Relaxed structures: MoS2

In MoS2, one Mo atom in 8 was replaced by Fe or Ta. All runs used one cell of 24 atoms, in which the atoms and the lattice relaxed.

Ta substituting for Mo in MoS2 (P63/mmc), 1 in 8, relaxed in PBE+D3(BJ) (GPAW):
{"group": "P-6m2", "cell": {"a": 6.352, "c": 11.921}, "sites": [["Mo", "1d", "1/3", "2/3", 0.5], ["Mo", "3j", 0.5003, 0.0007, 0], ["Mo", "3k", 0.3334, 0.1667, 0.5], ["S", "2g", 0, 0, 0.3697], ["S", "2h", "1/3", "2/3", 0.1293], ["S", "6n", 0.3378, 0.1689, 0.1314], ["S", "6n", 0.5, 0.0001, 0.3696], ["Ta", "1a", 0, 0, 0]]}
